Crystal record: Nb3MoSe2Te6 (P3m1)

Nb3MoSe2Te6 was built from W3MoSe2Te6 (P3m1) by replacing W by Nb.

Method
The geometry is from r2SCAN+rVV10 (VASP, 450 eV cutoff) under symmetry constraints. Values from rev-vdW-DF2 (VASP) follow a separate relaxation.

Computing times, on virtual CPUs of a shared Intel Xeon server
Method | k-points | One run
r2SCAN+rVV10 (VASP) | 11×11×1 | 6.3 min on 6 CPUs
rev-vdW-DF2 (VASP) | 11×11×1 | 2.2 min on 12 CPUs
TASK (VASP) | 11×11×1 | 8.2 min on 1 CPU
revTPSS (VASP) | 11×11×1 | 59 min on 2 CPUs
One run is the wall time to compute the 12-atom cell from scratch, at fixed geometry with those k-points, plus any analysis of its bands, orbitals and charges, which differs between methods.

The density of states is a broadened average over interpolated bands, and can be 20% or more from the value at the Fermi level itself.

Structure
data_Nb3MoSe2Te6
_symmetry_space_group_name_H-M 'P3m1'
_symmetry_Int_Tables_number 156
_cell_length_a 3.591
_cell_length_b 3.591
_cell_length_c 27.493
_cell_angle_alpha 90
_cell_angle_beta 90
_cell_angle_gamma 120
loop_
_atom_site_label
_atom_site_fract_x
_atom_site_fract_y
_atom_site_fract_z
Se1 0.3333 0.6667 0.4391
Se2 0.3333 0.6667 0.557
Mo1 0.3333 0.6667 0.2562
Te1 0 0 0.1917
Te2 0 0 0.321
Te3 0 0 0.6748
Te4 0 0 0.8103
Te5 0.3333 0.6667 0.0689
Te6 0.3333 0.6667 0.9336
Nb1 0 0 0.0014
Nb2 0 0 0.498
Nb3 0.3333 0.6667 0.7426

Properties
Method | Formation energy (eV/atom) | Volume per atom (Å³) | Density of states within 0.4 eV of E_F (states/eV per atom)
r2SCAN+rVV10 | −0.568 | 25.59 | 0.64
rev-vdW-DF2 | −0.487 | 24.98 | 0.68

It has no band gap in r2SCAN+rVV10, and the states at the Fermi level are mainly Nb d and Te p. The hybrid HSE06 in the program VASP has no result, as it failed a test of convergence.